Monoclinic ScAlGaN3 from first principles

ScAlGaN3 was built from ScInGaN3 (Cm; itself made from InN by substitution) by replacing In by Al.

We optimised the atoms and lattice with plane-wave PBEsol in Quantum ESPRESSO, keeping the symmetry. We then ran the hybrid PBE0 (VASP) on the result. For comparison we relaxed it with the machine-learned potential SevenNet-l3i5.

Computing times, on virtual CPUs of a shared server
Method | k-points | One run
PBEsol (Quantum ESPRESSO) | 7×7×3 | 3.5 min on 8 CPUs
PBE0 (VASP) | 4×4×2 | not given
SevenNet-l3i5 | n/a | under 1 s on 1 CPU
One run is the wall time to compute the 12-atom cell from scratch, at fixed geometry with those k-points, plus any analysis of its bands, orbitals and charges, which differs between methods.

The crystal is monoclinic, Cm (No. 8), with a = 11.841 Å, b = 3.261 Å, c = 7.654 Å, β = 103.7°. Its sites are N 2a (0.8443, 0, 0.828), 2a (0.2390, 0, 0.090), 2a (0.5209, 0, 0.160), 2a (0.9087, 0, 0.431), 2a (0.1703, 0, 0.475), 2a (0.5815, 0, 0.752); Sc 2a (0.7687, 0, 0.558), 2a (0.4463, 0, 0.892); Ga 2a (0.1123, 0, 0.221), 2a (0.3913, 0, 0.281); Al 2a (0.7219, 0, 0.946), 2a (0.0550, 0, 0.606). Sc has 4 N at 2.02 to 2.13 Å; Al has 4 N at 1.87 to 1.96 Å; Ga has 4 N at 1.90 to 2.03 Å.

At 0 K, SevenNet-l3i5 finds no imaginary vibration in a supercell of 24 atoms.

Property | Method and value
Band gap (eV) | PBEsol gives 2.89, PBE0 gives 4.87
Formation energy (eV/atom) | PBEsol gives −1.227, SevenNet-l3i5 gives −1.143
Volume per atom (Å³) | PBEsol gives 11.96, SevenNet-l3i5 gives 12.31
Bulk modulus (GPa) | SevenNet-l3i5 gives 162
Harmonic-mean electron mass (m_e) | PBEsol gives 0.273

In PBEsol the gap is nearly direct; the valence edge is mainly N p.